Relaxed structures: Sb4S3SeTe2

In Sb4S3SeTe2, one Sb atom in 12 (next to 6 Te) was replaced by Si, Sn or Bi. All runs used one cell of 30 atoms, in which the atoms and the lattice relaxed.

Sb4S3SeTe2 (Cm), relaxed in rVV10 (our DFT code):
{"group": "Cm", "cell": {"a": 7.171, "b": 4.137, "c": 19.28, "beta": 97.2}, "sites": [["S", "2a", 0.1082, 0.5, 0.8259], ["S", "2a", 0.3993, 0.5, 0.6952], ["S", "2a", 0.4965, 0.5, 0.9899], ["Sb", "2a", 0.1929, 0.5, 0.0804], ["Sb", "2a", 0.2097, 0, 0.6256], ["Sb", "2a", 0.2985, 0, 0.8959], ["Sb", "2a", 0.3006, 0.5, 0.4023], ["Se", "2a", 0.3878, 0, 0.1631], ["Te", "2a", 0.0052, 0.5, 0.515], ["Te", "2a", 0.1013, 0, 0.3068]]}

Sb4S3SeTe2 (Cm), relaxed in r2SCAN+D3(BJ) (VASP):
{"group": "Cm", "cell": {"a": 7.007, "b": 4.041, "c": 19.326, "beta": 96.99}, "sites": [["S", "2a", 0.1094, 0.5, 0.8301], ["S", "2a", 0.3976, 0.5, 0.6905], ["S", "2a", 0.4959, 0.5, 0.9903], ["Sb", "2a", 0.1922, 0.5, 0.0787], ["Sb", "2a", 0.2088, 0, 0.6219], ["Sb", "2a", 0.2996, 0, 0.8992], ["Sb", "2a", 0.3019, 0.5, 0.4046], ["Se", "2a", 0.3862, 0, 0.1598], ["Te", "2a", 0.0051, 0.5, 0.5144], ["Te", "2a", 0.1032, 0, 0.3105]]}

Sb4S3SeTe2 (Cm), relaxed in SCAN+rVV10 (VASP):
{"group": "Cm", "cell": {"a": 7.025, "b": 4.048, "c": 19.352, "beta": 96.94}, "sites": [["S", "2a", 0.0056, 0, 0.0088], ["S", "2a", 0.1027, 0, 0.3101], ["S", "2a", 0.3934, 0, 0.17], ["Sb", "2a", 0.1956, 0, 0.596], ["Sb", "2a", 0.2022, 0.5, 0.1004], ["Sb", "2a", 0.289, 0.5, 0.3793], ["Sb", "2a", 0.308, 0, 0.9199], ["Se", "2a", 0.1145, 0.5, 0.8383], ["Te", "2a", 0.3951, 0.5, 0.6904], ["Te", "2a", 0.4939, 0, 0.4869]]}

Sb4S3SeTe2 (Cm), relaxed in HSE06+D3(BJ) (VASP):
{"group": "Cm", "cell": {"a": 6.885, "b": 3.978, "c": 18.779, "beta": 97.08}, "sites": [["S", "2a", 0.0032, 0, 0.0088], ["S", "2a", 0.1022, 0, 0.3072], ["S", "2a", 0.3912, 0, 0.1725], ["Sb", "2a", 0.1991, 0, 0.5975], ["Sb", "2a", 0.2005, 0.5, 0.1015], ["Sb", "2a", 0.2924, 0.5, 0.3773], ["Sb", "2a", 0.3062, 0, 0.9191], ["Se", "2a", 0.1119, 0.5, 0.8358], ["Te", "2a", 0.3979, 0.5, 0.6938], ["Te", "2a", 0.4954, 0, 0.4863]]}

Sb4S3SeTe2 (Cm), relaxed in optB88-vdW (CP2K):
{"group": "Cm", "cell": {"a": 7.187, "b": 4.146, "c": 19.311, "beta": 97.21}, "sites": [["S", "2a", 0.0038, 0, 0.0115], ["S", "2a", 0.0997, 0, 0.3025], ["S", "2a", 0.3925, 0, 0.176], ["Sb", "2a", 0.1987, 0, 0.5964], ["Sb", "2a", 0.2026, 0.5, 0.1052], ["Sb", "2a", 0.2897, 0.5, 0.373], ["Sb", "2a", 0.3081, 0, 0.9212], ["Se", "2a", 0.1128, 0.5, 0.8386], ["Te", "2a", 0.398, 0.5, 0.692], ["Te", "2a", 0.4941, 0, 0.4835]]}

Si substituting for Sb (next to 6 Te) in Sb4S3SeTe2 (Cm), 1 in 12, relaxed in rVV10 (our DFT code):
30
Lattice="0.0422 -7.0826 -0.0016 -6.197 3.5778 0.0033 2.0732 -1.197 -19.2624" pbc="T T T"
Sb 0.041 -7.062 -17.683
Sb -2.056 -3.538 -17.681
Sb -4.154 0.045 -17.71
Se -2.001 -5.871 -16.095
Se -4.108 -2.365 -16.093
Se 0.01 -2.359 -16.102
Te -2.149 -1.112 -13.289
Te 0.161 -4.659 -13.224
Te -4.12 2.239 -13.221
Si -4.021 -0.031 -11.727
Sb 0.072 -7.089 -11.447
Sb -2.017 -3.552 -11.445
Te -4.106 -2.213 -9.476
Te -2.174 1.133 -9.476
Te 0.076 -2.397 -9.359
Sb -1.901 -1.255 -7.264
Sb 0.082 -4.756 -7.239
Sb -4.032 -4.727 -7.237
S -1.97 -3.525 -5.878
S 0.03 -0.06 -5.878
S -4.168 0.054 -5.926
S -4.144 -2.295 -3.356
S -2.122 1.207 -3.356
S 0.002 -2.354 -3.338
Sb 0.002 -4.682 -1.994
Sb -2.126 -1.125 -1.984
Sb -4.179 2.388 -1.991
S -2.037 -3.503 -0.163
S -4.143 0.039 -0.224
S -0.022 -0.013 -0.163

Si substituting for Sb (next to 6 Te) in Sb4S3SeTe2 (Cm), 1 in 12, relaxed in r2SCAN+D3(BJ) (VASP):
30
Lattice="0.0441 -6.9399 0.0019 -6.0762 3.5081 -0.0038 2.0165 -1.1642 -19.2971" pbc="T T T"
Sb -4.168 0.101 -17.795
Sb 0.054 -6.87 -17.699
Sb -2.052 -3.501 -17.701
Se -1.962 -5.702 -16.159
Se -4.071 -2.338 -16.161
Se 0 -2.305 -16.179
Te 0.184 -4.55 -13.153
Te -2.136 -1.072 -13.215
Te -4.04 2.167 -13.156
Si -3.943 -0.028 -11.6
Sb 0.076 -6.945 -11.446
Sb -1.976 -3.482 -11.448
Te -4.016 -2.172 -9.525
Te -2.123 1.107 -9.525
Te 0.092 -2.358 -9.411
Sb -1.859 -1.232 -7.365
Sb 0.087 -4.654 -7.343
Sb -3.999 2.303 -7.347
S -4.093 0.058 -6.066
S -1.917 -3.443 -5.997
S 0.028 -0.076 -5.997
S 0.082 -2.352 -3.284
S -4.087 -2.181 -3.309
S -2.151 1.173 -3.309
Sb 0.05 -4.55 -1.951
Sb -4.107 2.282 -1.955
Sb -2.18 -1.046 -1.946
S -4.064 0.042 -0.331
S -1.98 -3.403 -0.085
S -0.039 -0.041 -0.085

Si substituting for Sb (next to 6 Te) in Sb4S3SeTe2 (Cm), 1 in 12, relaxed in optB88-vdW (CP2K):
30
Lattice="0.0433 -7.098 -0.0021 -6.2119 3.5864 0.0042 2.0805 -1.2012 -19.298" pbc="T T T"
Sb -4.17 0.05 -17.772
Sb 0.043 -7.073 -17.746
Sb -2.063 -3.549 -17.744
Se -2.003 -5.878 -16.158
Se -4.122 -2.374 -16.156
Se 0.01 -2.364 -16.167
Te -2.154 -1.114 -13.292
Te 0.173 -4.672 -13.22
Te -4.121 2.236 -13.216
Si -4.018 -0.038 -11.721
Sb 0.078 -7.106 -11.444
Sb -2.017 -3.563 -11.442
Te -4.112 -2.212 -9.477
Te -2.182 1.131 -9.477
Te 0.083 -2.406 -9.339
Sb -1.892 -1.265 -7.251
Sb 0.087 -4.77 -7.225
Sb -4.036 -4.739 -7.223
S -4.18 0.056 -5.897
S -1.96 -3.531 -5.843
S 0.036 -0.073 -5.843
S 0.007 -2.361 -3.378
S -4.16 -2.289 -3.396
S -2.14 1.21 -3.396
Sb 0 -4.685 -2.017
Sb -2.145 -1.119 -2.008
Sb -4.196 2.393 -2.013
S -4.157 0.042 -0.264
S -2.041 -3.506 -0.183
S -0.026 -0.016 -0.183

Sn substituting for Sb (next to 6 Te) in Sb4S3SeTe2 (Cm), 1 in 12, relaxed in rVV10 (our DFT code):
30
Lattice="0.0311 -7.1386 -0.004 -6.2289 3.5962 0.008 2.095 -1.2096 -19.2594" pbc="T T T"
Sb 0.063 -7.11 -17.71
Sb -2.065 -3.603 -17.706
Sb -4.19 0.046 -17.717
Se -2.03 -5.929 -16.123
Se -4.133 -2.38 -16.119
Se 0.04 -2.397 -16.135
Te 0.026 -4.763 -13.319
Te -2.061 -1.183 -13.349
Te -4.147 2.395 -13.311
Sb -2.03 -3.571 -11.549
Sb 0.022 -0.017 -11.549
Sn -4.094 -0.01 -11.435
Te -2.035 -5.935 -9.372
Te -4.131 -2.373 -9.368
Te 0.029 -2.39 -9.333
Sb 0.114 -4.791 -7.197
Sb -1.973 -1.235 -7.226
Sb -4.078 2.332 -7.189
S -2.009 -3.559 -5.873
S -4.125 0.008 -5.875
S 0.022 -0.041 -5.873
S 0.05 -2.402 -3.344
S -4.18 -2.311 -3.345
S -2.145 1.215 -3.345
Sb 0.024 -4.708 -2.013
Sb -2.172 -1.119 -1.978
Sb -4.195 2.369 -2.004
S -4.123 0.007 -0.279
S -2.069 -3.526 -0.15
S -0.037 -0.005 -0.15

Sn substituting for Sb (next to 6 Te) in Sb4S3SeTe2 (Cm), 1 in 12, relaxed in r2SCAN+D3(BJ) (VASP):
30
Lattice="0.03 -6.9939 -0.0029 -6.1019 3.5229 0.0058 2.0471 -1.1819 -19.3291" pbc="T T T"
Sb 0.099 -6.94 -17.777
Sb -2.026 -3.575 -17.774
Sb -4.152 0.071 -17.806
Se -1.997 -5.777 -16.228
Se 0.052 -2.355 -16.243
Se -4.081 -2.341 -16.225
Te 0.026 -4.663 -13.274
Te -2.022 -1.158 -13.308
Te -4.065 2.343 -13.268
Sb -1.993 -3.5 -11.532
Sb 0.021 -0.013 -11.532
Sn -4.015 -0.008 -11.439
Te -1.994 -5.823 -9.424
Te -4.04 -2.321 -9.421
Te 0.035 -2.346 -9.388
Sb 0.102 -4.688 -7.307
Sb -1.942 -1.205 -7.327
Sb -4.005 2.29 -7.302
S -1.969 -3.479 -5.999
S -4.05 0.013 -6.014
S 0.015 -0.044 -5.999
S 0.12 -2.395 -3.301
S -4.103 -2.21 -3.297
S -2.151 1.17 -3.297
Sb 0.083 -4.591 -1.971
Sb -4.098 2.258 -1.965
Sb -2.181 -1.066 -1.949
S -4.044 0.009 -0.357
S -2.032 -3.446 -0.085
S -0.046 -0.006 -0.085

Sn substituting for Sb (next to 6 Te) in Sb4S3SeTe2 (Cm), 1 in 12, relaxed in optB88-vdW (CP2K):
30
Lattice="0.031 -7.158 -0.0054 -6.2456 3.6059 0.0107 2.1068 -1.2164 -19.2993" pbc="T T T"
Sb 0.071 -7.129 -17.778
Sb -2.067 -3.619 -17.772
Sb -4.199 0.045 -17.782
Se -2.031 -5.943 -16.19
Se -4.145 -2.392 -16.184
Se 0.05 -2.409 -16.205
Te -2.062 -1.19 -13.351
Te -4.123 -4.758 -13.317
Te 0.029 -4.778 -13.322
Sb -2.031 -3.583 -11.546
Sb 0.026 -0.019 -11.546
Sn -4.099 -0.014 -11.443
Te -2.036 -5.954 -9.365
Te -4.138 -2.382 -9.36
Te 0.033 -2.399 -9.321
Sb 0.121 -4.807 -7.185
Sb -1.973 -1.241 -7.216
Sb -4.083 2.334 -7.174
S -2.008 -3.569 -5.841
S -4.131 0.005 -5.842
S 0.026 -0.046 -5.841
S 0.058 -2.414 -3.386
S -4.196 -2.31 -3.385
S -2.159 1.219 -3.385
Sb 0.025 -4.718 -2.037
Sb -2.184 -1.119 -2.005
Sb -4.208 2.373 -2.026
S -4.134 0.007 -0.315
S -2.076 -3.533 -0.171
S -0.04 -0.005 -0.171

Bi substituting for Sb (next to 6 Te) in Sb4S3SeTe2 (Cm), 1 in 12, relaxed in rVV10 (our DFT code):
30
Lattice="0.0023 -7.1814 -0.0027 -6.2227 3.5927 0.0053 2.0868 -1.2048 -19.1524" pbc="T T T"
Sb -2.066 -3.591 -17.63
Sb -4.139 -0.004 -17.611
Sb 0.004 -0.005 -17.63
Se -4.135 -2.383 -16.043
Se 0.024 -2.407 -16.045
Se -2.077 1.183 -16.043
Te -0.035 -4.813 -13.301
Te -4.143 -4.742 -13.298
Te -2.03 -1.221 -13.298
Sb -2.065 -3.593 -11.485
Sb 0.007 -0.005 -11.485
Bi -4.142 -0.002 -11.38
Te -2.04 -5.974 -9.259
Te -4.139 -2.425 -9.257
Te -0.015 -2.385 -9.261
Sb 0.026 -4.789 -7.151
Sb -2.074 -1.196 -7.148
Sb -4.135 2.374 -7.146
S 0.013 -7.185 -5.835
S -2.064 -3.597 -5.833
S -4.135 -0.006 -5.81
S -2.07 -5.982 -3.331
S -4.147 -2.395 -3.328
S -0.004 -2.391 -3.332
Sb -4.147 -4.782 -1.994
Sb -0.002 -4.789 -1.997
Sb -2.071 -1.197 -1.994
S 0.001 -7.164 -0.205
S -2.088 -3.598 -0.203
S -4.134 -0.006 -0.193

Bi substituting for Sb (next to 6 Te) in Sb4S3SeTe2 (Cm), 1 in 12, relaxed in r2SCAN+D3(BJ) (VASP):
30
Lattice="0.0125 -7.0431 -0.0032 -6.1182 3.5324 0.0064 2.0542 -1.186 -19.2833" pbc="T T T"
Sb 0.15 -7.007 -17.765
Sb -1.993 -3.656 -17.762
Sb -4.134 0.041 -17.706
Se -2.053 -5.842 -16.193
Se 0.085 -2.394 -16.196
Se -4.104 -2.329 -16.19
Te -0.047 -4.719 -13.29
Te -4.073 -4.629 -13.287
Te -1.985 -1.199 -13.305
Sb -2.016 -3.518 -11.503
Sb 0.007 -0.013 -11.503
Bi -4.077 0.009 -11.412
Te -0.009 -2.34 -9.355
Te -2 -5.852 -9.321
Te -4.069 -2.37 -9.317
Sb -4.023 -4.709 -7.281
Sb 0.048 -4.722 -7.285
Sb -2.033 -1.171 -7.281
S 0.015 -7.023 -5.978
S -2.047 -3.531 -5.975
S -4.033 -0.017 -5.998
S 0.131 -2.421 -3.323
S -4.09 -2.216 -3.296
S -2.157 1.133 -3.296
Sb 0.132 -4.62 -1.987
Sb -2.172 -1.091 -1.967
Sb -4.082 2.211 -1.981
S -4.043 -0.011 -0.389
S -0.01 -6.993 -0.073
S -2.086 -3.523 -0.07

Bi substituting for Sb (next to 6 Te) in Sb4S3SeTe2 (Cm), 1 in 12, relaxed in SCAN+rVV10 (VASP):
30
Lattice="0.0011 -7.0359 -0.0007 -6.0949 3.5189 0.0014 2.0348 -1.1748 -19.1373" pbc="T T T"
Sb 0.043 -7.02 -17.634
Sb -2.024 -3.562 -17.633
Sb -4.089 0.016 -17.622
Se -2.038 -5.857 -16.067
Se 0.035 -2.365 -16.062
Se -4.072 -2.341 -16.066
Te -0.059 -4.719 -13.225
Te -4.068 -4.624 -13.224
Te -1.985 -1.199 -13.23
Sb -2.036 -3.515 -11.409
Bi -4.069 0.004 -11.371
Sb -0.005 0.003 -11.409
Te -2.016 -5.847 -9.264
Te -4.069 -2.365 -9.264
Te -0.023 -2.332 -9.265
Sb 0.006 -4.683 -7.204
Sb -2.044 -1.165 -7.202
Sb -4.067 2.338 -7.203
S -2.033 -3.511 -5.876
S -4.061 0 -5.88
S -0.007 -0.001 -5.876
S 0.045 -2.371 -3.298
S -4.052 -2.3 -3.294
S -2.065 1.141 -3.294
Sb 0.059 -4.672 -1.96
Sb -2.065 -1.153 -1.961
Sb -4.051 2.286 -1.959
S -4.051 -0.006 -0.265
S 0.012 -7.019 -0.162
S -2.04 -3.536 -0.161

Bi substituting for Sb (next to 6 Te) in Sb4S3SeTe2 (Cm), 1 in 12, relaxed in HSE06+D3(BJ) (VASP):
30
Lattice="0.0006 -6.9143 -0.0007 -5.9888 3.4577 0.0013 1.9994 -1.1544 -18.6831" pbc="T T T"
Sb 0.071 -6.888 -17.182
Sb -1.983 -3.531 -17.182
Sb -4.03 0.022 -17.159
Se -4.01 -2.293 -15.624
Se 0.04 -2.328 -15.625
Se -2.015 1.162 -15.624
Te -3.992 -4.556 -12.978
Te -0.046 -4.637 -12.978
Te -1.949 -1.179 -12.989
Sb 0.003 -6.914 -11.197
Sb -1.995 -3.459 -11.196
Bi -3.992 0 -11.106
Te -1.968 -5.743 -9.055
Te -3.994 -2.338 -9.054
Te -0.027 -2.289 -9.055
Sb 0.015 -4.604 -7.033
Sb -2.007 -1.146 -7.028
Sb -3.991 2.289 -7.032
S -1.998 -3.454 -5.734
S -3.99 -0.001 -5.738
S -0.004 0 -5.734
S 0.069 -2.344 -3.234
S -3.997 -2.234 -3.228
S -2.059 1.122 -3.228
Sb 0.075 -4.566 -1.91
Sb -2.067 -1.111 -1.903
Sb -3.993 2.218 -1.909
S -3.975 -0.01 -0.28
S -0.007 -6.888 -0.109
S -2.022 -3.464 -0.108

Bi substituting for Sb (next to 6 Te) in Sb4S3SeTe2 (Cm), 1 in 12, relaxed in optB88-vdW (CP2K):
30
Lattice="0.003 -7.1967 -0.003 -6.237 3.6009 0.0061 2.0933 -1.2086 -19.1872" pbc="T T T"
Sb -2.075 -3.589 -17.691
Sb -4.148 -0.003 -17.675
Sb -0.006 -0.006 -17.691
Se -4.141 -2.387 -16.106
Se 0.023 -2.411 -16.106
Se -2.08 1.182 -16.106
Te -4.147 -4.759 -13.298
Te -0.026 -4.824 -13.301
Te -2.034 -1.224 -13.296
Sb -2.064 -3.603 -11.482
Sb 0.012 -0.008 -11.482
Bi -4.146 -0.005 -11.372
Te -2.039 -5.991 -9.245
Te -4.142 -2.432 -9.242
Te -0.009 -2.393 -9.248
Sb 0.033 -4.802 -7.137
Sb -2.074 -1.201 -7.134
Sb -4.138 2.376 -7.131
S 0.021 -7.203 -5.802
S -2.063 -3.61 -5.799
S -4.139 -0.009 -5.773
S -2.071 -5.994 -3.375
S -4.155 -2.403 -3.372
S -0.018 -2.388 -3.376
Sb -4.169 -4.777 -2.018
Sb -0.022 -4.795 -2.021
Sb -2.081 -1.197 -2.025
S 0.009 -7.177 -0.24
S -2.091 -3.612 -0.237
S -4.149 -0.003 -0.206
